Relaxed structures: SnGe3SSe3

One point defect at a time was put into SnGe3SSe3: Se vacancy (next to 1 Ge and 2 Sn); Sn-on-Se antisite (next to 3 Ge). The perfect cell has 32 atoms. Its lattice was held, and the atoms relaxed.

SnGe3SSe3 (Pm), relaxed in rVV10:
{"group": "Pm", "cell": {"a": 4.546, "b": 3.964, "c": 11.267, "beta": 90.49}, "sites": [["Ge", "1a", 0.3759, 0, 0.6332], ["Ge", "1b", 0.6327, 0.5, 0.3778], ["Ge", "1b", 0.8461, 0.5, 0.8729], ["S", "1a", 0.5, 0, 0.8482], ["Se", "1a", 0.0132, 0, 0.3597], ["Se", "1b", 0.5315, 0.5, 0.1477], ["Se", "1b", 0.9929, 0.5, 0.6496], ["Sn", "1a", 0.1077, 0, 0.1109]]}

A neutral Se vacancy (next to 1 Ge and 2 Sn) in SnGe3SSe3 (Pm), 32-atom cell, relaxed in rVV10:
31
Lattice="9.091 0 -0.0397 4.5455 -7.927 -0.0198 -4.498 0 -11.2468" pbc="T T T"
Ge 0.725 -1.999 -9.86
Ge 5.27 -1.964 -9.88
Ge 0.74 -5.945 -9.843
Ge 5.269 -5.945 -9.837
S 6.851 -7.911 -9.607
S 2.32 -3.959 -9.601
S 6.851 -3.979 -9.607
S -2.225 -0.005 -9.581
Se 9.198 -5.945 -7.358
Se 4.576 -5.945 -7.339
Se 0.072 -1.986 -7.328
Se 4.617 -1.978 -7.348
Ge 7.44 -7.917 -7.189
Ge 2.841 -3.955 -7.168
Ge 7.44 -3.973 -7.189
Ge -1.705 -0.009 -7.148
Ge 6.189 -5.945 -4.331
Ge 1.724 -1.993 -4.212
Ge 6.269 -1.97 -4.232
Se 9.21 -7.857 -4.061
Se 4.461 -3.955 -4.078
Se 9.21 -4.034 -4.061
Se -0.085 -0.009 -4.058
Ge 1.971 -5.945 -3.897
Se 6.665 -5.945 -1.756
Se 6.673 -1.943 -1.655
Se 2.127 -2.021 -1.635
Sn 12.899 -7.631 -1.402
Sn 3.808 -4.259 -1.362
Sn 8.609 -3.954 -1.312
Sn 4.064 -0.009 -1.292

A neutral Sn-on-Se antisite (next to 3 Ge) in SnGe3SSe3 (Pm), 32-atom cell, relaxed in rVV10:
32
Lattice="9.091 0 -0.0397 4.5455 -7.927 -0.0198 -4.498 0 -11.2468" pbc="T T T"
Ge 5.519 -5.945 -10.017
Ge 0.775 -5.945 -9.827
Ge 0.728 -2.066 -9.811
Ge 5.273 -1.897 -9.831
S 6.936 -3.919 -9.678
S 2.39 -0.045 -9.658
S 2.315 -7.899 -9.458
S 2.315 -3.992 -9.458
Sn 4.548 -5.945 -7.399
Se 9.111 -5.945 -7.369
Ge 7.335 -7.842 -7.283
Ge 7.335 -4.048 -7.283
Se 0.016 -2.06 -7.282
Se 4.561 -1.903 -7.302
Ge 2.838 -3.809 -6.952
Ge -1.708 -0.155 -6.932
Ge 10.704 -5.945 -4.367
Ge 1.68 -2.011 -4.296
Ge 6.225 -1.953 -4.316
Ge 6.325 -5.945 -4.196
Se 4.544 -7.901 -4.108
Se 8.997 -7.925 -4.081
Se 4.544 -3.989 -4.108
Se 8.997 -3.965 -4.081
Se 11.231 -5.945 -1.771
Se 2.129 -1.985 -1.678
Se 6.675 -1.978 -1.698
Se 6.695 -5.945 -1.622
Sn 4.061 -3.961 -1.304
Sn 8.622 -3.949 -1.255
Sn -0.485 -0.003 -1.284
Sn 4.076 -0.015 -1.236
